Relaxed structures: PdCd

In PdCd, every Pd atom was replaced by Ni or Cu. Each began in the structure of PdCd, and the atoms and the lattice relaxed within its symmetry.

PdCd (Pnma), relaxed in r2SCAN (our DFT code):
{"group": "Pnma", "cell": {"a": 5.137, "b": 4.682, "c": 5.663}, "sites": [["Cd", "4c", 0.1066, 0.25, 0.3751], ["Pd", "4c", 0.0902, 0.25, 0.8745]]}

PdCd (Pnma), relaxed in SG4 (VASP):
{"group": "Pnma", "cell": {"a": 5.061, "b": 4.652, "c": 5.664}, "sites": [["Cd", "4c", 0.1012, 0.25, 0.375], ["Pd", "4c", 0.0865, 0.25, 0.8748]]}

PdCd (Pnma), relaxed in LDA (SIESTA):
{"group": "Pnma", "cell": {"a": 4.988, "b": 4.595, "c": 5.577}, "sites": [["Cd", "4c", 0.1012, 0.25, 0.3757], ["Pd", "4c", 0.0898, 0.25, 0.8756]]}

NiCd (Pnma), unstable to distortion according to a learned potential, relaxed in r2SCAN (our DFT code):
{"group": "Pnma", "cell": {"a": 5.017, "b": 4.382, "c": 5.39}, "sites": [["Cd", "4c", 0.1193, 0.25, 0.3733], ["Ni", "4c", 0.0717, 0.25, 0.8754]]}

NiCd (Pnma), unstable to distortion according to a learned potential, relaxed in PBEsol (our DFT code):
{"group": "Pnma", "cell": {"a": 4.948, "b": 4.372, "c": 5.365}, "sites": [["Cd", "4c", 0.116, 0.25, 0.3737], ["Ni", "4c", 0.0731, 0.25, 0.8752]]}

NiCd (Pnma), unstable to distortion according to a learned potential, relaxed in HSE06 (our DFT code):
{"group": "Pnma", "cell": {"a": 5.098, "b": 4.383, "c": 5.38}, "sites": [["Cd", "4c", 0.1249, 0.25, 0.3721], ["Ni", "4c", 0.0738, 0.25, 0.8744]]}

NiCd (Pnma), unstable to distortion according to a learned potential, relaxed in LDA (SIESTA):
{"group": "Pnma", "cell": {"a": 4.904, "b": 4.284, "c": 5.252}, "sites": [["Cd", "4c", 0.1202, 0.25, 0.3736], ["Ni", "4c", 0.0747, 0.25, 0.8749]]}

CuCd (Pnma), relaxed in r2SCAN (our DFT code):
{"group": "Pnma", "cell": {"a": 5.159, "b": 4.478, "c": 5.483}, "sites": [["Cd", "4c", 0.1222, 0.25, 0.3727], ["Cu", "4c", 0.0685, 0.25, 0.873]]}

CuCd (Pnma), relaxed in PBEsol (our DFT code):
{"group": "Pnma", "cell": {"a": 5.085, "b": 4.455, "c": 5.454}, "sites": [["Cd", "4c", 0.1188, 0.25, 0.3732], ["Cu", "4c", 0.0705, 0.25, 0.8732]]}

CuCd (Pnma), relaxed in SG4 (VASP):
{"group": "Pnma", "cell": {"a": 5.079, "b": 4.481, "c": 5.475}, "sites": [["Cd", "4c", 0.1169, 0.25, 0.3737], ["Cu", "4c", 0.0724, 0.25, 0.8736]]}

CuCd (Pnma), relaxed in HSE06 (our DFT code):
{"group": "Pnma", "cell": {"a": 5.143, "b": 4.605, "c": 5.523}, "sites": [["Cd", "4c", 0.1169, 0.25, 0.3746], ["Cu", "4c", 0.0773, 0.25, 0.8735]]}

CuCd (Pnma), relaxed in LDA (SIESTA):
{"group": "Pnma", "cell": {"a": 4.969, "b": 4.393, "c": 5.342}, "sites": [["Cd", "4c", 0.1176, 0.25, 0.3743], ["Cu", "4c", 0.074, 0.25, 0.8728]]}

CuCd (Pnma), held on the lattice of PdCd, relaxed in r2SCAN (our DFT code):
{"group": "Pnma", "cell": {"a": 5.135, "b": 4.683, "c": 5.664}, "sites": [["Cd", "4c", 0.1185, 0.25, 0.3748], ["Cu", "4c", 0.0703, 0.25, 0.8716]]}

CuCd (Pnma), held on the lattice of PdCd, relaxed in PBEsol (our DFT code):
{"group": "Pnma", "cell": {"a": 5.058, "b": 4.642, "c": 5.643}, "sites": [["Cd", "4c", 0.1145, 0.25, 0.3753], ["Cu", "4c", 0.0722, 0.25, 0.872]]}

CuCd (Pnma), held on the lattice of PdCd, relaxed in HSE06 (our DFT code):
{"group": "Pnma", "cell": {"a": 5.171, "b": 4.695, "c": 5.676}, "sites": [["Cd", "4c", 0.1158, 0.25, 0.3752], ["Cu", "4c", 0.0764, 0.25, 0.8733]]}

CuCd (Pnma), held on the lattice of PdCd, relaxed in LDA (SIESTA):
{"group": "Pnma", "cell": {"a": 4.989, "b": 4.596, "c": 5.577}, "sites": [["Cd", "4c", 0.1143, 0.25, 0.3756], ["Cu", "4c", 0.0736, 0.25, 0.8717]]}
